TiPBr (Pmmn)

The starting structure is that of TiNCl (Pmmn), with Cl replaced by Br and N replaced by P.

How was it computed?
The geometry is from PBE+D3(BJ) (VASP, 450 eV cutoff) under symmetry constraints.

Computing times, on virtual CPUs of a shared server
Method | k-points | One run
PBE+D3(BJ) (VASP) | 10×7×5 | 2.2 min on 1 CPU
One run is the wall time to compute the 6-atom cell from scratch, at fixed geometry with those k-points, plus any analysis of its bands, orbitals and charges, which differs between methods.

The density of states is a broadened average over interpolated bands, and can be 20% or more from the value at the Fermi level itself. The formation energy's elemental references include the Br2 molecule and orthorhombic P.

Where are the atoms?
The crystal is orthorhombic, Pmmn (No. 59, origin choice 1), with a = 3.504 Å, b = 4.831 Å, c = 7.575 Å. Its sites are P 2a (0, 0, 0.883); Ti 2b (1/2, 0, 0.109); Br 2a (0, 0, 0.362).

What does the calculation predict?
Property | PBE+D3(BJ)
Formation energy (eV/atom) | −1.009
Volume per atom (Å³) | 21.37
Bulk modulus (GPa) | 35
Density of states at E_F (states/eV per atom) | 0.21
Shear modulus (GPa) | 30
Highest phonon at Γ (cm⁻¹) | 372

It has no band gap in PBE+D3(BJ), and the states at the Fermi level are mainly Ti d and P p.

What is known of its stability?
At 0 K, PBE+D3(BJ) finds no imaginary vibration at the zone centre.